Crystal record: BaCaTi2O6 (P4mm)

The starting structure is that of BaTiO3 (P4mm), with 1/2 of the Ba replaced by Ca in one ordered arrangement.

We optimised the atoms and lattice with plane-wave PBE in Quantum ESPRESSO, keeping the symmetry. We then ran PBEsol+U (VASP; U = 3 eV on Ti d) and r2SCAN (VASP) on the result. For comparison we relaxed it with the machine-learned potential MACE-MPA-0.

Computing times, on virtual CPUs of a shared server
Method | k-points | One run
PBE (Quantum ESPRESSO) | 4×4×6 | 3.2 min on 1 CPU
PBEsol+U (VASP) | 4×4×6 | not given
r2SCAN (VASP) | 4×4×6 | not given
MACE-MPA-0 | n/a | under 1 s on 1 CPU
One run is the wall time to compute the 10-atom cell from scratch, at fixed geometry with those k-points, plus any analysis of its bands, orbitals and charges, which differs between methods.

A machine-learned potential finds that this structure, once disturbed, distorts and gains at least 7 meV per atom.

Band gap (eV): PBE gives 2.08, PBEsol+U gives 2.40, r2SCAN gives 2.46
Formation energy (eV/atom): PBE gives −3.093, MACE-MPA-0 gives −3.226
Volume per atom (Å³): PBE gives 13.07, MACE-MPA-0 gives 12.89
Bulk modulus (GPa): MACE-MPA-0 gives 81
Harmonic-mean electron mass (m_e): PBEsol+U gives 0.753

In PBE the gap is nearly direct; the valence edge is mainly O p; the conduction edge is mainly Ti d.

At 0 K, MACE-MPA-0 finds it unstable, with imaginary vibration in a supercell of 80 atoms (down to 87i cm⁻¹).

The crystal is tetragonal (P4mm). Its primitive cell in POSCAR format:
BaCaTi2O6
1.0
-5.5328 0 0
0 -5.5328 0
0 0 4.2685
O Ca Ti Ba
6 1 2 1
Direct
0.753 0.247 0.9635
0.247 0.247 0.9635
0 0.5 0.4711
0.247 0.753 0.9635
0.753 0.753 0.9635
0.5 0 0.4711
0 0 0.2898
0 0.5 0.8898
0.5 0 0.8898
0.5 0.5 0.4142

Ca has 4 O at 2.38 Å; Ti has 5 O at 1.79 to 1.98 Å.